Crystal record: SrBaZrVO6 (F-43m)

SrBaZrVO6 was derived from SrCaZrVO6 (F-43m) by replacing Ca by Ba.

Structure relaxed by r2SCAN in the program VASP. Relaxed separately: the machine-learned potential PET-OMat-S.

Computing times, on virtual CPUs of a shared Intel Xeon server
Method | k-points | One run
r2SCAN (VASP) | 8×8×8 | 5.9 min on 2 CPUs
PET-OMat-S | n/a | under 1 s on 1 CPU
One run is the wall time to compute the 10-atom cell from scratch, at fixed geometry with those k-points, plus any analysis of its bands, orbitals and charges, which differs between methods.

r2SCAN tends to overstate a metal's moments. r2SCAN often misses the gap of magnetic compounds like this one. The density of states is a broadened average over interpolated bands, and can be 20% or more from the value at the Fermi level itself. The spins were started parallel, and another order may lie lower.

data_SrBaZrVO6
_symmetry_space_group_name_H-M 'F-43m'
_symmetry_Int_Tables_number 216
_cell_length_a 8.062
_cell_length_b 8.062
_cell_length_c 8.062
_cell_angle_alpha 90
_cell_angle_beta 90
_cell_angle_gamma 90
loop_
_atom_site_label
_atom_site_fract_x
_atom_site_fract_y
_atom_site_fract_z
O1 0 0 0.2594
Ba1 0.25 0.25 0.75
V1 0 0 0.5
Sr1 0.25 0.25 0.25
Zr1 0 0 0

At 0 K, PET-OMat-S finds it unstable, with imaginary vibration at the zone centre (down to 42i cm⁻¹).

Property | r2SCAN | PET-OMat-S
Formation energy (eV/atom) | −3.311 | n/a
Spin moment per atom (μB) | 0.10 | n/a
Volume per atom (Å³) | 13.10 | 13.56
Density of states at E_F (states/eV per atom) | 0.35 | n/a

It has no band gap in r2SCAN, and the states at the Fermi level are mainly V d.